Computed properties of Ti3Ir2CoAl3 (P-62m)

This crystal was derived from Ti3Ir2NiAl3 (P-62m) by replacing Ni by Co.

Method
Structure relaxed by r2SCAN in our DFT code. Relaxed separately: the hybrid HSE06 (our DFT code), PBEsol (our DFT code) and the machine-learned potential SevenNet-l3i5.

Computing times, on virtual CPUs of a shared AMD EPYC server
Method | k-points | One run
r2SCAN (our DFT code) | 5×5×11 | 81 s on 1 CPU
PBEsol (our DFT code) | 5×5×11 | 54 s on 1 CPU
r2SCAN+SOC (VASP) | 5×5×11 | not given
r2SCAN (our DFT code, second run) | 5×5×11 | 60 s on 1 CPU
TM (VASP) | 5×5×11 | not given
HSE06 (our DFT code) | 5×5×10 | 96 s on 8 CPUs
SevenNet-l3i5 | n/a | under 1 s on 1 CPU
One run is the wall time to compute the 9-atom cell from scratch, at fixed geometry with those k-points, plus any analysis of its bands, orbitals and charges, which differs between methods.

r2SCAN tends to overstate a metal's moments. HSE06 tends to make a metal's bands too wide and its moments too large, so a GGA is often nearer to measurement. The density of states is a broadened average over interpolated bands, and can be 20% or more from the value at the Fermi level itself. The spins were started parallel, and another order may lie lower.

Structure
The crystal is hexagonal, P-62m (No. 189), with a = 7.125 Å, c = 2.994 Å. Its sites are Al 3g (0, 0.2670, 1/2); Ti 3f (0, 0.6150, 0); Co 1a (0, 0, 0); Ir 2d (1/3, 2/3, 1/2).

Properties
Property | Method and value
Formation energy (eV/atom) | r2SCAN gives −0.810, HSE06 gives −0.857, PBEsol gives −0.758, SevenNet-l3i5 gives −0.841
Spin moment per atom (μB) | r2SCAN gives 0.05, HSE06 gives 0.04, PBEsol gives 0.03
Volume per atom (Å³) | r2SCAN gives 14.63, HSE06 gives 14.55, PBEsol gives 14.40, SevenNet-l3i5 gives 14.55
Bulk modulus (GPa) | HSE06 gives 184, PBEsol gives 183, SevenNet-l3i5 gives 202
Density of states at E_F (states/eV per atom) | r2SCAN gives 0.43, HSE06 gives 0.35, PBEsol gives 0.52
Shear modulus (GPa) | HSE06 gives 94, PBEsol gives 76, SevenNet-l3i5 gives 52
Debye temperature from elasticity (K) | HSE06 gives 453, PBEsol gives 409, SevenNet-l3i5 gives 340
Highest phonon at Γ (cm⁻¹) | r2SCAN gives 390, HSE06 gives 395, PBEsol gives 386, SevenNet-l3i5 gives 362

It has no band gap in r2SCAN, and the states at the Fermi level are mainly Ti d and Al p. It has none in HSE06 either.

Stability
At 0 K, r2SCAN finds no imaginary vibration at the zone centre.